Relaxed structures: GeSi8C3

One point defect at a time was put into GeSi8C3: Si-on-C antisite (next to 1 C); Ge-on-C antisite (next to 1 C); Si vacancy (site 1 of 5). The perfect cell has 24 atoms. Its lattice was held, and the atoms relaxed.

A neutral Si-on-C antisite (next to 1 C) in GeSi8C3 (Pmm2), 24-atom cell, relaxed in r2SCAN (doubtful: the result may have an error that comes from the set-up or the analysis):
24
Lattice="-3.4403 0 -4.9703 3.4403 0 -4.9703 0 -10.6126 0" pbc="T T T"
Ge 0.008 -10.53 -7.754
Si -0.009 -7.324 -7.373
Si -0.016 -3.356 -7.379
Si -0.012 -5.332 -6.334
Si 0.224 -1.535 -6.076
Si -0.019 -9.032 -5.9
C 1.72 -9.267 -4.881
C -1.72 -9.141 -4.86
Si -1.72 -5.455 -4.888
Si 1.72 -5.303 -4.869
Si -1.72 -1.363 -4.888
C 1.72 -1.332 -4.88
C 1.72 -10.601 -4.004
C -1.72 -10.364 -3.888
Si 1.72 -7.552 -3.881
Si 1.72 -3.044 -3.882
Si -1.72 -7.522 -3.836
Si -1.72 -3.415 -3.809
Ge -0.008 -10.53 -2.783
Si 0.009 -7.324 -2.403
Si 0.016 -3.356 -2.408
Si 0.012 -5.332 -1.364
Si -0.224 -1.535 -1.106
Si 0.019 -9.032 -0.93

A neutral Si-on-C antisite (next to 1 C) in GeSi8C3 (Pmm2), 24-atom cell, relaxed in PBEsol (doubtful: the result may have an error that comes from the set-up or the analysis):
24
Lattice="-3.404 0 -4.9398 3.404 0 -4.9398 0 -10.627 0" pbc="T T T"
Ge -0.003 -10.533 -7.718
Si -0.026 -7.351 -7.319
Si -0.034 -3.35 -7.32
Si -0.01 -5.343 -6.314
Si 0.224 -1.519 -6.039
Si -0.021 -9.057 -5.848
C 1.702 -9.31 -4.856
C -1.702 -9.168 -4.823
Si -1.702 -5.471 -4.826
Si 1.702 -5.311 -4.798
Si -1.702 -1.349 -4.84
C 1.702 -1.308 -4.842
C 1.702 -10.617 -3.99
C -1.702 -10.363 -3.855
Si 1.702 -7.587 -3.91
Si 1.702 -3.028 -3.906
Si -1.702 -7.548 -3.82
Si -1.702 -3.413 -3.794
Ge 0.003 -10.533 -2.778
Si 0.026 -7.351 -2.38
Si 0.034 -3.35 -2.38
Si 0.01 -5.343 -1.374
Si -0.224 -1.519 -1.099
Si 0.021 -9.057 -0.908

A neutral Ge-on-C antisite (next to 1 C) in GeSi8C3 (Pmm2), 24-atom cell, relaxed in r2SCAN (doubtful: the result may have an error that comes from the set-up or the analysis):
24
Lattice="-3.4403 0 -4.9703 3.4403 0 -4.9703 0 -10.6126 0" pbc="T T T"
Ge 0.01 -10.512 -7.751
Si -0.011 -7.321 -7.37
Si -0.017 -3.361 -7.381
Si -0.013 -5.332 -6.33
Si 0.256 -1.532 -6.103
Si -0.024 -9.024 -5.892
C 1.72 -9.262 -4.879
C -1.72 -9.13 -4.852
Si -1.72 -5.481 -4.891
Si 1.72 -5.3 -4.868
Ge -1.72 -1.405 -4.918
C 1.72 -1.328 -4.879
C 1.72 -10.597 -4.003
C -1.72 -10.327 -3.865
Si 1.72 -7.549 -3.88
Si 1.72 -3.039 -3.883
Si -1.72 -7.524 -3.825
Si -1.72 -3.47 -3.797
Ge -0.01 -10.512 -2.781
Si 0.011 -7.321 -2.4
Si 0.017 -3.361 -2.411
Si 0.013 -5.332 -1.36
Si -0.256 -1.532 -1.133
Si 0.024 -9.024 -0.922

A neutral Ge-on-C antisite (next to 1 C) in GeSi8C3 (Pmm2), 24-atom cell, relaxed in PBEsol (doubtful: the result may have an error that comes from the set-up or the analysis):
24
Lattice="-3.404 0 -4.9398 3.404 0 -4.9398 0 -10.627 0" pbc="T T T"
Ge 0 -10.512 -7.715
Si -0.027 -7.346 -7.317
Si -0.032 -3.355 -7.323
Si -0.003 -5.341 -6.308
Si 0.262 -1.514 -6.069
Si -0.024 -9.047 -5.84
C 1.702 -9.304 -4.853
Ge -1.702 -1.398 -4.874
C -1.702 -9.16 -4.819
Si -1.702 -5.503 -4.84
Si 1.702 -5.306 -4.787
C 1.702 -1.302 -4.835
C 1.702 -10.612 -3.986
Si 1.702 -7.582 -3.906
Si 1.702 -3.02 -3.903
C -1.702 -10.331 -3.835
Si -1.702 -7.553 -3.809
Si -1.702 -3.476 -3.785
Ge 0 -10.512 -2.775
Si 0.027 -7.346 -2.377
Si 0.032 -3.355 -2.383
Si 0.003 -5.341 -1.368
Si -0.262 -1.514 -1.129
Si 0.024 -9.047 -0.9

A neutral Si vacancy (site 1 of 5) in GeSi8C3 (Pmm2), 24-atom cell, relaxed in r2SCAN (doubtful: the result may have an error that comes from the set-up or the analysis):
23
Lattice="-3.4403 0 -4.9703 3.4403 0 -4.9703 0 -10.6126 0" pbc="T T T"
Ge 0 -0.312 -7.599
Si 0 -7.292 -7.309
Si 0 -2.885 -7.342
Si 0 -5.11 -6.33
Si 0 -9.189 -5.883
C -1.764 -9.312 -4.865
C 1.764 -9.312 -4.865
Si -1.767 -5.298 -4.899
Si 1.767 -5.298 -4.899
C -1.976 -1.33 -4.775
C 1.976 -1.33 -4.775
C -1.744 -0.063 -4.054
C 1.744 -0.063 -4.054
Si -1.761 -7.57 -3.877
Si 1.761 -7.57 -3.877
Si -1.771 -3.027 -3.926
Si 1.771 -3.027 -3.926
Ge 0 -0.059 -2.848
Si 0 -3.247 -2.476
Si 0 -7.361 -2.446
Si 0 -5.301 -1.491
Si 0 -9.113 -0.985
Si 0 -1.535 -0.976

A neutral Si vacancy (site 1 of 5) in GeSi8C3 (Pmm2), 24-atom cell, relaxed in PBEsol (doubtful: the result may have an error that comes from the set-up or the analysis):
23
Lattice="-3.404 0 -4.9398 3.404 0 -4.9398 0 -10.627 0" pbc="T T T"
Ge 0 -0.3 -7.561
Si 0 -7.292 -7.22
Si 0 -2.822 -7.164
Si 0 -5.099 -6.291
Si 0 -9.197 -5.844
C -1.748 -9.348 -4.838
C 1.748 -9.348 -4.838
Si -1.774 -5.311 -4.824
Si 1.774 -5.311 -4.824
C -1.952 -1.325 -4.754
C 1.952 -1.325 -4.754
C -1.719 -0.061 -4.049
C 1.719 -0.061 -4.049
Si -1.765 -7.602 -3.883
Si 1.765 -7.602 -3.883
Si -1.809 -3.023 -3.908
Si 1.809 -3.023 -3.908
Ge 0 -0.06 -2.855
Si 0 -3.254 -2.491
Si 0 -7.388 -2.44
Si 0 -5.312 -1.522
Si 0 -9.142 -0.981
Si 0 -1.54 -0.988
